Relaxed structures: Sr2Pt4Zn3In

One point defect at a time was put into Sr2Pt4Zn3In: Sr vacancy; In-on-Sr antisite; Sr-on-Pt antisite (site 1 of 3). The perfect cell has 30 atoms. Its lattice was held, and the atoms relaxed.

Sr2Pt4Zn3In (P-4m2), relaxed in r2SCAN:
{"group": "P-4m2", "cell": {"a": 4.307, "c": 10.897}, "sites": [["In", "1d", 0, 0, 0.5], ["Pt", "1a", 0, 0, 0], ["Pt", "1b", 0.5, 0.5, 0], ["Pt", "2g", 0, 0.5, 0.356], ["Sr", "2g", 0, 0.5, 0.7655], ["Zn", "1c", 0.5, 0.5, 0.5], ["Zn", "2g", 0, 0.5, 0.1244]]}

Sr2Pt4Zn3In (P-4m2), relaxed in PBEsol:
{"group": "P-4m2", "cell": {"a": 4.252, "c": 10.936}, "sites": [["In", "1d", 0, 0, 0.5], ["Pt", "1a", 0, 0, 0], ["Pt", "1b", 0.5, 0.5, 0], ["Pt", "2g", 0, 0.5, 0.3551], ["Sr", "2g", 0, 0.5, 0.7655], ["Zn", "1c", 0.5, 0.5, 0.5], ["Zn", "2g", 0, 0.5, 0.126]]}

A neutral Sr vacancy in Sr2Pt4Zn3In (P-4m2), 30-atom cell, relaxed in r2SCAN:
29
Lattice="4.3073 4.3073 0 -4.3073 8.6145 0 0 0 10.8974" pbc="T T T"
Pt -2.154 6.461 0.036
Pt 0 8.615 0.031
Zn -2.083 4.232 1.351
Zn 2.154 4.307 1.449
Zn -2.224 8.689 1.351
Sr 0.002 6.454 2.535
Sr -0.002 10.775 2.535
Pt 2.154 4.307 3.937
Pt -2.092 8.584 3.868
Pt 2.092 8.645 3.868
In 0.043 0.061 5.378
Zn 2.145 2.155 5.415
In -0.043 4.246 5.378
Zn -2.154 6.461 5.44
Zn 2.162 6.459 5.415
In 0 8.615 5.493
Pt 0 2.154 7.012
Pt -0.001 6.415 7
Pt 0.001 10.814 7
Sr 2.154 4.307 8.319
Sr -2.146 8.614 8.385
Sr 2.146 8.615 8.385
Zn 0 2.154 9.529
Zn 0.012 6.442 9.56
Zn -0.012 10.787 9.56
Pt 2.135 2.205 10.892
Pt 0.05 4.285 10.895
Pt 4.257 4.33 10.895
Pt 2.172 6.409 10.892

A neutral Sr vacancy in Sr2Pt4Zn3In (P-4m2), 30-atom cell, relaxed in PBEsol:
29
Lattice="4.2523 4.2523 0 -4.2523 8.5046 0 0 0 10.9362" pbc="T T T"
Pt -2.126 6.378 0.04
Pt 0 8.505 0.035
Zn -2.053 4.174 1.377
Zn -2.2 8.583 1.377
Zn 2.126 4.252 1.462
Sr 0.001 6.372 2.548
Sr -0.001 10.637 2.548
Pt 2.126 4.252 3.936
Pt -2.062 8.474 3.874
Pt 2.062 8.536 3.874
In 0.042 0.058 5.4
Zn 2.122 2.129 5.436
In -0.042 4.195 5.4
Zn 2.13 6.376 5.436
Zn -2.126 6.378 5.462
In 0 8.505 5.518
Pt 0 2.126 7.046
Pt -0.001 6.33 7.038
Pt 0.001 10.679 7.038
Sr 2.126 4.252 8.348
Sr -2.119 8.506 8.412
Sr 2.119 8.503 8.412
Zn 0 2.126 9.544
Zn 0.006 6.366 9.573
Zn -0.006 10.643 9.573
Pt 2.112 2.175 10.924
Pt 0.046 4.235 10.928
Pt 4.206 4.27 10.928
Pt 2.14 6.33 10.924

A neutral In-on-Sr antisite in Sr2Pt4Zn3In (P-4m2), 30-atom cell, relaxed in r2SCAN:
30
Lattice="4.3073 4.3073 0 -4.3073 8.6145 0 0 0 10.8974" pbc="T T T"
Pt 2.141 2.173 0.039
Pt 0.014 4.293 0.041
Pt 4.293 4.322 0.041
Pt 2.167 6.441 0.039
Pt -2.154 6.461 0.02
Pt 0 8.615 0.016
Zn 2.154 4.307 1.41
Zn -2.159 8.629 1.358
Zn 2.159 8.6 1.358
In 0 2.154 2.377
Sr -0.008 6.448 2.568
Sr 0.008 10.781 2.568
Pt -2.091 4.206 3.856
Pt 2.154 4.307 3.893
Pt -2.216 8.716 3.856
Zn -2.154 6.461 5.361
In 0 8.615 5.38
In -0.016 0.04 5.463
Zn 2.135 2.182 5.462
In 0.016 4.267 5.463
Zn 2.172 6.433 5.462
Pt -0.01 6.466 6.989
Pt 0.01 10.763 6.989
Pt 0 2.154 7.063
Sr -2.144 8.612 8.338
Sr 2.144 8.617 8.338
Sr 2.154 4.307 8.37
Zn 0.015 6.442 9.548
Zn -0.015 10.787 9.548
Zn 0 2.154 9.554

A neutral In-on-Sr antisite in Sr2Pt4Zn3In (P-4m2), 30-atom cell, relaxed in PBEsol:
30
Lattice="4.2523 4.2523 0 -4.2523 8.5046 0 0 0 10.9362" pbc="T T T"
Pt 2.119 2.149 0.032
Pt 0.017 4.243 0.035
Pt 4.235 4.262 0.035
Pt -2.126 6.378 0.016
Pt 2.134 6.355 0.032
Pt 0 8.505 0.011
Zn 2.126 4.252 1.431
Zn -2.134 8.523 1.372
Zn 2.134 8.486 1.372
In 0 2.126 2.461
Sr -0.012 6.365 2.572
Sr 0.012 10.644 2.572
Pt -2.043 4.126 3.852
Pt 2.126 4.252 3.9
Pt -2.209 8.631 3.852
Zn -2.126 6.378 5.361
In 0 8.505 5.373
Zn 2.11 2.157 5.495
In 0.018 4.221 5.495
In 4.234 4.283 5.495
Zn 2.142 6.348 5.495
Pt -0.021 6.399 7.021
Pt 0.021 10.61 7.021
Pt 0 2.126 7.103
Sr 2.126 4.252 8.4
Sr -2.118 8.505 8.367
Sr 2.118 8.505 8.367
Zn 0 2.126 9.579
Zn 0.012 6.362 9.559
Zn -0.012 10.647 9.559

A neutral Sr-on-Pt antisite (site 1 of 3) in Sr2Pt4Zn3In (P-4m2), 30-atom cell, relaxed in r2SCAN:
{"group": "C222", "cell": {"a": 6.091, "b": 18.274, "c": 10.897}, "sites": [["In", "2d", 0, 0, 0.5], ["In", "4h", 0, 0.331, 0.5], ["Pt", "2b", 0, 0.5, 0], ["Pt", "4g", 0, 0.1661, 0], ["Pt", "4g", 0, 0.3335, 0], ["Pt", "4k", 0.25, 0.25, 0.3533], ["Pt", "8l", 0.2492, 0.0837, 0.6391], ["Sr", "2a", 0, 0, 0], ["Sr", "4k", 0.25, 0.25, 0.7603], ["Sr", "8l", 0.2477, 0.4124, 0.2511], ["Zn", "2c", 0, 0.5, 0.5], ["Zn", "4h", 0, 0.1681, 0.5], ["Zn", "4k", 0.25, 0.25, 0.1229], ["Zn", "8l", 0.2231, 0.4081, 0.8623]]}

A neutral Sr-on-Pt antisite (site 1 of 3) in Sr2Pt4Zn3In (P-4m2), 30-atom cell, relaxed in PBEsol:
{"group": "C222", "cell": {"a": 6.014, "b": 18.041, "c": 10.936}, "sites": [["In", "2d", 0, 0, 0.5], ["In", "4h", 0, 0.332, 0.5], ["Pt", "2b", 0, 0.5, 0], ["Pt", "4g", 0, 0.1675, 0], ["Pt", "4g", 0, 0.3327, 0], ["Pt", "4k", 0.25, 0.25, 0.3541], ["Pt", "8l", 0.2491, 0.0832, 0.6409], ["Sr", "2a", 0, 0, 0], ["Sr", "4k", 0.25, 0.25, 0.7583], ["Sr", "8l", 0.2482, 0.4129, 0.2506], ["Zn", "2c", 0, 0.5, 0.5], ["Zn", "4h", 0, 0.1677, 0.5], ["Zn", "4k", 0.25, 0.25, 0.1267], ["Zn", "8l", 0.2244, 0.4079, 0.8624]]}
